Relaxed structures: AuNi5Se8

In AuNi5Se8, one Se atom in 16 (next to 1 Au and 3 Ni) was replaced by Te or Bi. All runs used one cell of 28 atoms, in which the atoms and the lattice relaxed.

AuNi5Se8 (I-4m2), relaxed in r2SCAN:
{"group": "I-4m2", "cell": {"a": 7.159, "c": 10.129}, "sites": [["Au", "2d", 0, 0.5, 0.75], ["Ni", "2a", 0, 0, 0], ["Ni", "8i", 0, 0.2523, 0.3739], ["Se", "8i", 0, 0.2173, 0.6086], ["Se", "8i", 0, 0.2674, 0.1338]]}

AuNi5Se8 (I-4m2), relaxed in PBEsol:
{"group": "I-4m2", "cell": {"a": 7.092, "c": 10.037}, "sites": [["Au", "2d", 0, 0.5, 0.75], ["Ni", "2a", 0, 0, 0], ["Ni", "8i", 0, 0.2529, 0.3736], ["Se", "8i", 0, 0.2164, 0.6081], ["Se", "8i", 0, 0.2678, 0.1341]]}

AuNi5Se8 (I-4m2), relaxed in HSE06:
{"group": "I-4m2", "cell": {"a": 7.131, "c": 10.095}, "sites": [["Au", "2d", 0, 0.5, 0.75], ["Ni", "2a", 0, 0, 0], ["Ni", "8i", 0, 0.253, 0.3735], ["Se", "8i", 0, 0.216, 0.6079], ["Se", "8i", 0, 0.269, 0.1346]]}

Te substituting for Se (next to 1 Au and 3 Ni) in AuNi5Se8 (I-4m2), 1 in 16, relaxed in r2SCAN:
28
Lattice="-5.1018 0 5.1018 -5.0725 0.0271 -5.0725 0.0271 -10.1747 0.0271" pbc="T T T"
Ni -5.022 -10.122 -5.022
Se -3.978 -6.149 -3.978
Ni -3.786 -3.768 -3.786
Se -6.404 -8.785 -3.656
Ni -6.346 -6.339 -3.711
Se -3.705 -1.333 -3.705
Au -2.66 -7.762 -2.66
Se -1.351 -1.306 -1.351
Se -8.758 -8.785 -1.302
Se -6.381 -6.428 -1.28
Se -3.716 -3.694 -1.343
Ni -1.277 -3.729 -1.277
Ni -3.801 -1.271 -1.262
Ni -6.332 -8.885 -1.23
Ni -8.813 -6.339 -1.244
Te -1.145 -6.23 -1.145
Se -6.189 -1.106 -1.087
Se -3.967 -9.082 -1.046
Ni -5.042 -5.045 0.06
Se -6.148 -9.082 1.135
Se -1.1 -3.972 1.114
Se -3.978 -1.099 1.124
Ni -3.766 -8.886 1.336
Ni -6.364 -1.271 1.301
Se -3.696 -6.445 1.406
Se -6.445 -3.694 1.385
Au -2.555 -2.551 2.547
Se -3.988 -3.972 4.002

Te substituting for Se (next to 1 Au and 3 Ni) in AuNi5Se8 (I-4m2), 1 in 16, relaxed in PBEsol:
28
Lattice="-5.0498 0 5.0498 -5.0273 0.028 -5.0273 0.028 -10.0826 0.028" pbc="T T T"
Ni -4.975 -10.031 -4.975
Se -3.948 -6.082 -3.948
Ni -6.292 -6.28 -3.674
Ni -3.748 -3.731 -3.748
Se -3.667 -1.324 -3.667
Se -6.345 -8.698 -3.623
Au -2.645 -7.694 -2.645
Se -8.672 -8.698 -1.295
Se -6.322 -6.375 -1.273
Se -3.678 -3.659 -1.333
Ni -1.266 -3.69 -1.266
Ni -3.76 -1.264 -1.254
Se -1.34 -1.297 -1.34
Ni -6.273 -8.801 -1.223
Ni -8.724 -6.28 -1.242
Te -1.137 -6.174 -1.137
Se -6.124 -1.089 -1.075
Se -3.932 -9.006 -1.031
Ni -4.993 -5.002 0.057
Se -6.081 -9.006 1.118
Se -1.084 -3.94 1.1
Se -3.943 -1.083 1.107
Ni -3.724 -8.8 1.325
Ni -6.304 -1.264 1.289
Se -3.66 -6.389 1.39
Se -6.383 -3.659 1.372
Au -2.528 -2.522 2.522
Se -3.95 -3.94 3.966

Te substituting for Se (next to 1 Au and 3 Ni) in AuNi5Se8 (I-4m2), 1 in 16, relaxed in HSE06:
28
Lattice="-5.0805 0 5.0805 -5.0546 0.0351 -5.0546 0.0351 -10.1362 0.0351" pbc="T T T"
Ni -4.995 -10.069 -4.995
Se -3.965 -6.117 -3.965
Ni -3.766 -3.746 -3.766
Ni -6.32 -6.313 -3.69
Se -3.684 -1.329 -3.684
Se -6.381 -8.733 -3.63
Au -2.644 -7.726 -2.644
Se -1.355 -1.3 -1.355
Se -8.71 -8.733 -1.3
Se -6.355 -6.408 -1.275
Se -3.691 -3.669 -1.346
Ni -1.274 -3.71 -1.274
Ni -3.782 -1.264 -1.263
Ni -6.304 -8.84 -1.224
Ni -8.77 -6.313 -1.239
Te -1.128 -6.196 -1.128
Se -6.159 -1.09 -1.079
Se -3.952 -9.051 -1.033
Ni -5.012 -5.025 0.068
Se -6.113 -9.051 1.128
Se -1.085 -3.965 1.104
Se -3.97 -1.084 1.111
Ni -3.741 -8.847 1.339
Ni -6.343 -1.264 1.298
Se -3.666 -6.43 1.415
Se -6.426 -3.669 1.389
Au -2.547 -2.543 2.534
Se -3.977 -3.965 3.995

Bi substituting for Se (next to 1 Au and 3 Ni) in AuNi5Se8 (I-4m2), 1 in 16, relaxed in r2SCAN:
28
Lattice="-5.1224 0 5.1224 -5.0644 0.0651 -5.0644 0.065 -10.1736 0.065" pbc="T T T"
Ni -4.948 -10.037 -4.948
Se -3.991 -6.121 -3.991
Ni -3.786 -3.745 -3.786
Se -3.692 -1.307 -3.692
Se -6.362 -8.72 -3.589
Ni -6.325 -6.294 -3.613
Au -2.76 -7.859 -2.76
Se -3.69 -3.675 -1.33
Ni -1.272 -3.664 -1.272
Se -1.336 -1.225 -1.336
Ni -6.287 -8.847 -1.164
Se -8.711 -8.72 -1.239
Se -6.292 -6.39 -1.17
Ni -8.735 -6.294 -1.202
Bi -1.164 -6.263 -1.164
Ni -3.79 -1.253 -1.246
Se -6.194 -1.1 -1.072
Se -3.931 -9.066 -0.984
Ni -4.979 -4.992 0.143
Se -1.111 -4 1.093
Se -3.978 -1.091 1.144
Se -6.106 -9.066 1.192
Ni -6.368 -1.253 1.333
Ni -3.724 -8.874 1.398
Se -6.452 -3.675 1.432
Se -3.658 -6.432 1.464
Au -2.575 -2.577 2.547
Se -4.03 -4 4.012

Bi substituting for Se (next to 1 Au and 3 Ni) in AuNi5Se8 (I-4m2), 1 in 16, relaxed in PBEsol:
28
Lattice="-5.0642 0 5.0642 -5.0216 0.0676 -5.0216 0.0675 -10.0881 0.0675" pbc="T T T"
Ni -4.893 -9.943 -4.893
Se -3.966 -6.05 -3.966
Ni -3.747 -3.706 -3.747
Se -3.651 -1.298 -3.651
Se -6.302 -8.636 -3.556
Ni -6.279 -6.233 -3.576
Au -2.759 -7.795 -2.759
Se -3.653 -3.643 -1.322
Ni -1.259 -3.623 -1.259
Se -1.318 -1.218 -1.318
Ni -6.223 -8.773 -1.159
Se -8.62 -8.636 -1.238
Se -6.235 -6.345 -1.171
Ni -8.64 -6.233 -1.215
Bi -1.168 -6.219 -1.168
Ni -3.745 -1.25 -1.235
Se -6.123 -1.083 -1.059
Se -3.889 -9.002 -0.971
Ni -4.934 -4.951 0.13
Se -1.092 -3.965 1.081
Se -3.936 -1.078 1.128
Se -6.035 -9.002 1.175
Ni -6.299 -1.25 1.319
Ni -3.681 -8.797 1.383
Se -3.631 -6.381 1.433
Se -6.386 -3.643 1.411
Au -2.538 -2.548 2.526
Se -3.983 -3.965 3.972

Bi substituting for Se (next to 1 Au and 3 Ni) in AuNi5Se8 (I-4m2), 1 in 16, relaxed in HSE06:
28
Lattice="-5.1186 0 5.1186 -5.0331 0.0906 -5.0331 0.0904 -10.1338 0.0904" pbc="T T T"
Ni -4.876 -9.948 -4.876
Se -3.963 -6.079 -3.963
Ni -3.758 -3.713 -3.758
Se -3.658 -1.292 -3.658
Ni -6.276 -6.25 -3.568
Se -6.31 -8.645 -3.516
Au -2.756 -7.851 -2.756
Se -3.657 -3.633 -1.326
Ni -1.266 -3.647 -1.266
Se -1.329 -1.193 -1.329
Se -8.635 -8.645 -1.191
Ni -8.686 -6.25 -1.157
Ni -3.766 -1.235 -1.233
Ni -6.236 -8.785 -1.117
Se -6.237 -6.35 -1.118
Bi -1.142 -6.239 -1.142
Se -6.162 -1.073 -1.043
Se -3.894 -9.027 -0.938
Ni -4.928 -4.949 0.19
Se -1.103 -4 1.08
Se -3.972 -1.068 1.146
Se -6.057 -9.027 1.225
Ni -3.684 -8.827 1.435
Ni -6.352 -1.235 1.352
Se -3.613 -6.414 1.505
Se -6.444 -3.633 1.461
Au -2.575 -2.576 2.543
Se -4.038 -4 4.015
